Relaxed structures: PbCdS2

In PbCdS2, every Cd atom was replaced by Mg, Zn or Hg. Each began in the structure of PbCdS2, and the atoms and the lattice relaxed within its symmetry.

PbZnS2 (P3m1), unstable to distortion according to a learned potential, relaxed in r2SCAN (VASP):
{"group": "P3m1", "cell": {"a": 3.898, "c": 7.964}, "sites": [["Pb", "1b", "1/3", "2/3", 0.5039], ["S", "1a", 0, 0, 0.3153], ["S", "1b", "1/3", "2/3", 0.9297], ["Zn", "1a", 0, 0, 0.0029]]}

PbMgS2 (P3m1), held on the lattice of PbCdS2, relaxed in r2SCAN (VASP):
{"group": "P3m1", "cell": {"a": 4.197, "c": 7.854}, "sites": [["Mg", "1a", 0, 0, 0.0011], ["Pb", "1b", "1/3", "2/3", 0.5016], ["S", "1a", 0, 0, 0.3287], ["S", "1b", "1/3", "2/3", 0.9203]]}

PbMgS2 (P3m1), held on the lattice of PbCdS2, relaxed in PBEsol (GPAW):
{"group": "P3m1", "cell": {"a": 4.153, "c": 7.747}, "sites": [["Mg", "1a", 0, 0, 0.0008], ["Pb", "1b", "1/3", "2/3", 0.5055], ["S", "1a", 0, 0, 0.3303], ["S", "1b", "1/3", "2/3", 0.9151]]}
